Sn2GePb5 (Imm2)

This crystal was built from Sn2GeSi5 (Amm2; itself made from Si by substitution) by rearranging the Ge and Sn atoms into a pattern of space group Imm2, then replacing Si by Pb.

We optimised the atoms and lattice with plane-wave r2SCAN in our DFT code, keeping the symmetry. We then ran AM05 (VASP) on the result. For comparison we relaxed it with PBEsol (our DFT code).

Computing times, on virtual CPUs of a shared AMD EPYC server
Method | k-points | One run
r2SCAN (our DFT code) | 4×4×4 | 1.9 min on 2 CPUs
r2SCAN (VASP) | 4×4×4 | not given
PBEsol (our DFT code) | 4×4×4 | 2.1 min on 1 CPU
AM05 (VASP) | 4×4×4 | not given
rMS-RPBEl (VASP) | 4×4×4 | not given
r2SCAN+SOC (our DFT code) | 4×4×4 | 1.9 min on 6 CPUs
HISS (our DFT code) | 3×3×3 | 63 s on 6 CPUs
HSE06 (our DFT code) | 4×4×4 | 94 s on 12 CPUs
One run is the wall time to compute the 16-atom cell from scratch, at fixed geometry with those k-points, plus any analysis of its bands, orbitals and charges, which differs between methods.

The density of states is a broadened average over interpolated bands, and can be 20% or more from the value at the Fermi level itself.

data_Sn2GePb5
_symmetry_space_group_name_H-M 'Imm2'
_symmetry_Int_Tables_number 44
_cell_length_a 9.449
_cell_length_b 9.487
_cell_length_c 13.494
_cell_angle_alpha 90
_cell_angle_beta 90
_cell_angle_gamma 90
loop_
_atom_site_label
_atom_site_fract_x
_atom_site_fract_y
_atom_site_fract_z
Pb1 0.2542 0.2595 0.119
Pb2 0 0.244 0.2493
Pb3 0 0 0.3901
Pb4 0 0.5 0.3734
Pb5 0 0 0.8762
Pb6 0.5 0 0.3817
Sn1 0 0.2493 0.751
Ge1 0.2517 0 0.5005
Sn2 0.2527 0 0.0005

At 0 K, PBEsol finds a vibration that is very soft or unstable. In r2SCAN it is unstable against its elements.

Property | Method and value
Formation energy (eV/atom) | r2SCAN gives 0.173, PBEsol gives 0.256
Volume per atom (Å³) | r2SCAN gives 37.80, PBEsol gives 37.07
Density of states within 0.4 eV of E_F (states/eV per atom) | r2SCAN gives 0.21, PBEsol gives 0.25, AM05 gives 0.25
Highest phonon at Γ (cm⁻¹) | PBEsol gives 170

It has no band gap in r2SCAN, and the states at the Fermi level are mainly Pb p and Sn p. It has none in HSE06 either. The machine-learned potential SevenNet-l3i5 has no result, as it relaxes the crystal to another structure.